Relaxed structures: C18H10Cl2O2S2

Hydrostatic pressure was applied to C18H10Cl2O2S2. The atoms and the lattice relaxed at each pressure.

C18H10Cl2O2S2 (P-1), relaxed in HSE06+D3 (VASP):
{"group": "P-1", "cell": {"a": 3.957, "b": 8.833, "c": 11.279, "alpha": 95.59, "beta": 93.94, "gamma": 90.56}, "sites": [["C", "2i", 0.0881, 0.03, 0.0504], ["C", "2i", 0.169, 0.1956, 0.0732], ["C", "2i", 0.3139, 0.7619, 0.5882], ["C", "2i", 0.3569, 0.6286, 0.6432], ["C", "2i", 0.359, 0.227, 0.1886], ["C", "2i", 0.4072, 0.0945, 0.2457], ["C", "2i", 0.4252, 0.9027, 0.6424], ["C", "2i", 0.4494, 0.5105, 0.1823], ["C", "2i", 0.4818, 0.3684, 0.2431], ["Cl", "2i", 0.1176, 0.7518, 0.4466], ["H", "2i", 0.1867, 0.5334, 0.1553], ["H", "2i", 0.2602, 0.522, 0.5976], ["H", "2i", 0.3818, 0.0051, 0.5987], ["H", "2i", 0.4165, 0.4994, 0.8995], ["H", "2i", 0.4443, 0.3923, 0.7599], ["O", "2i", 0.0758, 0.2852, 0.0018], ["S", "2i", 0.2397, 0.9282, 0.1649]]}

C18H10Cl2O2S2 (P-1), at 1 GPa, relaxed in HSE06+D3 (VASP):
{"group": "P-1", "cell": {"a": 3.801, "b": 8.654, "c": 11.109, "alpha": 84.43, "beta": 86.76, "gamma": 89.64}, "sites": [["C", "2i", 0.0896, 0.03, 0.9489], ["C", "2i", 0.1706, 0.1983, 0.926], ["C", "2i", 0.3108, 0.7605, 0.4178], ["C", "2i", 0.3524, 0.6245, 0.3615], ["C", "2i", 0.3634, 0.2292, 0.8091], ["C", "2i", 0.4102, 0.0938, 0.7509], ["C", "2i", 0.4214, 0.9038, 0.3628], ["C", "2i", 0.4619, 0.5165, 0.8176], ["C", "2i", 0.4887, 0.3726, 0.7543], ["Cl", "2i", 0.1169, 0.7511, 0.5617], ["H", "2i", 0.1901, 0.5453, 0.8429], ["H", "2i", 0.2552, 0.5163, 0.4077], ["H", "2i", 0.3761, 0.0083, 0.4071], ["H", "2i", 0.4028, 0.4982, 0.098], ["H", "2i", 0.4195, 0.3856, 0.2387], ["O", "2i", 0.0754, 0.2902, 0.9984], ["S", "2i", 0.2424, 0.9251, 0.8327]]}

C18H10Cl2O2S2 (P-1), at 1 GPa, relaxed in rVV10 (our DFT code):
{"group": "P-1", "cell": {"a": 3.722, "b": 8.604, "c": 11.079, "alpha": 84.61, "beta": 88.06, "gamma": 89.49}, "sites": [["C", "2i", 0.0905, 0.0303, 0.9488], ["C", "2i", 0.1718, 0.2, 0.9248], ["C", "2i", 0.3099, 0.7605, 0.4201], ["C", "2i", 0.3515, 0.6222, 0.364], ["C", "2i", 0.365, 0.2299, 0.8077], ["C", "2i", 0.4133, 0.0924, 0.749], ["C", "2i", 0.4182, 0.9058, 0.3651], ["C", "2i", 0.4674, 0.5204, 0.8173], ["C", "2i", 0.4905, 0.3751, 0.7528], ["Cl", "2i", 0.116, 0.7517, 0.5669], ["H", "2i", 0.1904, 0.5486, 0.8446], ["H", "2i", 0.2547, 0.5127, 0.4102], ["H", "2i", 0.3707, 0.0119, 0.4092], ["H", "2i", 0.3842, 0.4946, 0.0982], ["H", "2i", 0.4186, 0.3799, 0.2396], ["O", "2i", 0.0743, 0.295, 0.9971], ["S", "2i", 0.2442, 0.9204, 0.8324]]}

C18H10Cl2O2S2 (P-1), at 1 GPa, relaxed in r2SCAN+D3(BJ) (our DFT code):
{"group": "P-1", "cell": {"a": 3.713, "b": 8.598, "c": 11.05, "alpha": 84.55, "beta": 88.35, "gamma": 89.78}, "sites": [["C", "2i", 0.0899, 0.0301, 0.949], ["C", "2i", 0.1704, 0.1998, 0.9251], ["C", "2i", 0.3135, 0.7608, 0.4179], ["C", "2i", 0.3556, 0.623, 0.3625], ["C", "2i", 0.3628, 0.2295, 0.8086], ["C", "2i", 0.4112, 0.0927, 0.7506], ["C", "2i", 0.421, 0.9055, 0.363], ["C", "2i", 0.4601, 0.519, 0.8171], ["C", "2i", 0.4866, 0.3742, 0.7535], ["Cl", "2i", 0.1213, 0.7517, 0.5633], ["H", "2i", 0.1824, 0.5476, 0.8405], ["H", "2i", 0.2597, 0.5141, 0.4089], ["H", "2i", 0.3737, 0.0109, 0.4069], ["H", "2i", 0.4017, 0.4965, 0.0968], ["H", "2i", 0.4191, 0.3825, 0.2382], ["O", "2i", 0.0731, 0.2935, 0.9963], ["S", "2i", 0.2437, 0.922, 0.8336]]}

C18H10Cl2O2S2 (P-1), at 2 GPa, relaxed in HSE06+D3 (VASP):
{"group": "P-1", "cell": {"a": 3.698, "b": 8.549, "c": 11.01, "alpha": 84.45, "beta": 87.22, "gamma": 89.13}, "sites": [["C", "2i", 0.0903, 0.03, 0.9485], ["C", "2i", 0.1717, 0.1999, 0.9256], ["C", "2i", 0.3092, 0.7595, 0.4212], ["C", "2i", 0.3499, 0.6219, 0.3643], ["C", "2i", 0.3654, 0.2306, 0.8077], ["C", "2i", 0.4119, 0.0935, 0.7488], ["C", "2i", 0.4193, 0.9043, 0.3659], ["C", "2i", 0.4685, 0.52, 0.8175], ["C", "2i", 0.4919, 0.3753, 0.7527], ["Cl", "2i", 0.1169, 0.7504, 0.5667], ["H", "2i", 0.1898, 0.5523, 0.8408], ["H", "2i", 0.2516, 0.5126, 0.4107], ["H", "2i", 0.3719, 0.0101, 0.4105], ["H", "2i", 0.3977, 0.4981, 0.0962], ["H", "2i", 0.4034, 0.3819, 0.2376], ["O", "2i", 0.0747, 0.2931, 0.9986], ["S", "2i", 0.2435, 0.9234, 0.8314]]}

C18H10Cl2O2S2 (P-1), at 2 GPa, relaxed in rVV10 (our DFT code):
{"group": "P-1", "cell": {"a": 3.644, "b": 8.51, "c": 11.008, "alpha": 84.52, "beta": 88.38, "gamma": 89.0}, "sites": [["C", "2i", 0.0913, 0.0302, 0.9484], ["C", "2i", 0.1727, 0.2013, 0.9243], ["C", "2i", 0.3096, 0.7594, 0.423], ["C", "2i", 0.35, 0.6198, 0.3664], ["C", "2i", 0.3666, 0.231, 0.8065], ["C", "2i", 0.4138, 0.0921, 0.7473], ["C", "2i", 0.4174, 0.9061, 0.3676], ["C", "2i", 0.4747, 0.5231, 0.8173], ["C", "2i", 0.4934, 0.3774, 0.7513], ["Cl", "2i", 0.1173, 0.7508, 0.5708], ["H", "2i", 0.1928, 0.5547, 0.8436], ["H", "2i", 0.2522, 0.5094, 0.4129], ["H", "2i", 0.3681, 0.0134, 0.4117], ["H", "2i", 0.3762, 0.4953, 0.0971], ["H", "2i", 0.4039, 0.3767, 0.2387], ["O", "2i", 0.0746, 0.2975, 0.997], ["S", "2i", 0.2451, 0.9187, 0.8316]]}

C18H10Cl2O2S2 (P-1), at 3 GPa, relaxed in HSE06+D3 (VASP):
{"group": "P-1", "cell": {"a": 3.626, "b": 8.462, "c": 10.928, "alpha": 84.41, "beta": 87.72, "gamma": 88.78}, "sites": [["C", "2i", 0.0911, 0.0299, 0.9483], ["C", "2i", 0.1732, 0.2011, 0.9251], ["C", "2i", 0.3082, 0.759, 0.4238], ["C", "2i", 0.3476, 0.6201, 0.3666], ["C", "2i", 0.3675, 0.2315, 0.8066], ["C", "2i", 0.4128, 0.0929, 0.7475], ["C", "2i", 0.4176, 0.9052, 0.3679], ["C", "2i", 0.4764, 0.5226, 0.8175], ["C", "2i", 0.4954, 0.3773, 0.7514], ["Cl", "2i", 0.1182, 0.7503, 0.5703], ["H", "2i", 0.1941, 0.5566, 0.8417], ["H", "2i", 0.2479, 0.51, 0.4132], ["H", "2i", 0.369, 0.0121, 0.4126], ["H", "2i", 0.3834, 0.4976, 0.096], ["H", "2i", 0.3931, 0.3785, 0.2373], ["O", "2i", 0.0745, 0.2956, 0.9983], ["S", "2i", 0.2445, 0.9215, 0.8308]]}

C18H10Cl2O2S2 (P-1), at 3 GPa, relaxed in rVV10 (our DFT code):
{"group": "P-1", "cell": {"a": 3.582, "b": 8.44, "c": 10.953, "alpha": 84.41, "beta": 88.59, "gamma": 88.57}, "sites": [["C", "2i", 0.0922, 0.0302, 0.9482], ["C", "2i", 0.1739, 0.2022, 0.924], ["C", "2i", 0.3098, 0.7586, 0.4254], ["C", "2i", 0.3489, 0.6181, 0.3684], ["C", "2i", 0.3679, 0.2319, 0.8055], ["C", "2i", 0.4137, 0.092, 0.746], ["C", "2i", 0.4171, 0.9063, 0.3695], ["C", "2i", 0.4824, 0.5248, 0.8174], ["C", "2i", 0.4961, 0.3791, 0.7502], ["Cl", "2i", 0.1193, 0.7501, 0.5742], ["H", "2i", 0.197, 0.5591, 0.8439], ["H", "2i", 0.2501, 0.5071, 0.4151], ["H", "2i", 0.3664, 0.0145, 0.4137], ["H", "2i", 0.3669, 0.4971, 0.0963], ["H", "2i", 0.3898, 0.3749, 0.2377], ["O", "2i", 0.0747, 0.2991, 0.9972], ["S", "2i", 0.246, 0.9176, 0.8309]]}

C18H10Cl2O2S2 (P-1), at 4 GPa, relaxed in HSE06+D3 (VASP):
{"group": "P-1", "cell": {"a": 3.567, "b": 8.399, "c": 10.851, "alpha": 84.61, "beta": 88.28, "gamma": 88.88}, "sites": [["C", "2i", 0.0917, 0.0297, 0.948], ["C", "2i", 0.1718, 0.2022, 0.9245], ["C", "2i", 0.3072, 0.7586, 0.4253], ["C", "2i", 0.3479, 0.6183, 0.3681], ["C", "2i", 0.3676, 0.2323, 0.8057], ["C", "2i", 0.4145, 0.9058, 0.3691], ["C", "2i", 0.4148, 0.0924, 0.7466], ["C", "2i", 0.4755, 0.525, 0.8172], ["C", "2i", 0.495, 0.3791, 0.7504], ["Cl", "2i", 0.1168, 0.7502, 0.5724], ["H", "2i", 0.1884, 0.5591, 0.8402], ["H", "2i", 0.249, 0.5075, 0.415], ["H", "2i", 0.3626, 0.0136, 0.4137], ["H", "2i", 0.3838, 0.4957, 0.095], ["H", "2i", 0.3913, 0.3753, 0.2371], ["O", "2i", 0.0711, 0.2976, 0.9979], ["S", "2i", 0.2468, 0.9199, 0.8305]]}
